CaMn3Ge4O12 (Im-3)

The starting structure is that of CaCu3Ti4O12 (Im-3), with Cu replaced by Mn, and Ti replaced by Ge.

VASP relaxed the atoms and the lattice in PBE+U, with PBE PAW potentials (O, Ca_pv, Mn_pv, Ge_d), a 520 eV cutoff, Gaussian smearing of 0.05 eV, U = 3.9 eV on Mn d and 4×4×4 k-points along the computed cell's own vectors. r2SCAN was run once at that geometry, with no U, from the same starting spins. The spins are collinear and spin–orbit coupling is left out, so no moment has an orbital part. An atom's moment is the part within a sphere round it, so the atoms' moments needn't add up to the cell's. In a test, such moments on V to Ni lay typically 0.2 to 0.4 μB from measured ordered moments. In a test, a search of spin orders like the one below ended with antiparallel spins for three in four known antiferromagnets, and with parallel ones for seven in eight ferromagnets.

Computing times, on virtual CPUs of a shared server
Method | k-points | Work | Runs | Total CPU time
PBE+U (VASP) | 4×4×4 | 1 cell of 20 atoms, relaxed | 5 | 44 min
r2SCAN (VASP) | 4×4×4 | 1 cell of 20 atoms, fixed geometry | 1 | 29 min
A total includes any relaxation, mostly from another method's geometry, and further runs for band edges, spin states, other properties or references, whose cells and meshes can differ.

The PBE+U formation energy is against the pure elements, each relaxed by the same method but with no U on Mn. It includes the fitted corrections of Wang et al. (2021) that the Materials Project uses: −0.687 eV for each O and −1.668 eV for each Mn. In a test on known compounds, such values lay typically 0.05 eV per atom from measured enthalpies, and over 0.18 in one case of ten. It doesn't show whether the crystal is stable against other compounds.

The crystal is cubic (Im-3). Its 20-atom cell in JSON:
{"lattice_angstrom": [[-3.7275, 3.7275, 3.7275], [3.7275, -3.7275, 3.7275], [3.7275, 3.7275, -3.7275]], "species": ["O", "O", "O", "O", "O", "O", "O", "O", "O", "O", "O", "O", "Ca", "Mn", "Mn", "Mn", "Ge", "Ge", "Ge", "Ge"], "fractional": [[0.9054, 0.1981, 0.7074], [0.1981, 0.2926, 0.4907], [0.0946, 0.8019, 0.2926], [0.8019, 0.2926, 0.0946], [0.4907, 0.1981, 0.2926], [0.2926, 0.0946, 0.8019], [0.7074, 0.5093, 0.8019], [0.1981, 0.7074, 0.9054], [0.5093, 0.8019, 0.7074], [0.2926, 0.4907, 0.1981], [0.7074, 0.9054, 0.1981], [0.8019, 0.7074, 0.5093], [0.0, 0.0, 0.0], [0.5, 0.0, 0.5], [0.5, 0.5, 0.0], [0.0, 0.5, 0.5], [0.5, 0.5, 0.5], [0.0, 0.5, 0.0], [0.0, 0.0, 0.5], [0.5, 0.0, 0.0]]}

Spin moments in μB, in the same order of atoms:
PBE+U: 0.01 0.00 0.01 0.00 0.01 0.02 0.02 0.00 0.01 0.02 0.02 0.00 0.00 4.63 4.62 −4.62 0.00 0.00 0.00 0.00
r2SCAN: 0.01 0.00 0.01 0.00 0.01 0.04 0.04 0.00 0.01 0.04 0.04 0.00 0.01 4.55 4.55 −4.55 0.00 0.00 0.00 0.00

Net spin moment of the 20-atom cell: PBE+U gives 5.00 μB, r2SCAN gives 5.00 μB
Formation energy: PBE+U gives −2.159 eV/atom
Volume: PBE+U gives 10.36 Å³ per atom

In PBE+U the state given has antiparallel spins that don't cancel, and a gap at the computed k-points. Its spins started with sizes of 5 μB on Mn. The crystal was first relaxed from a start with parallel spins, and one other pattern of signs was then tried at that geometry. That lay 3 meV per atom of Mn below the first state, so it was relaxed in its turn and is the one given. The first had parallel spins, with a net moment of 15.00 μB for this cell. So small a difference leaves the true order open. The relaxation kept the symmetry of the atoms and their starting spins. Any distortions of under 0.02 Å were then averaged out.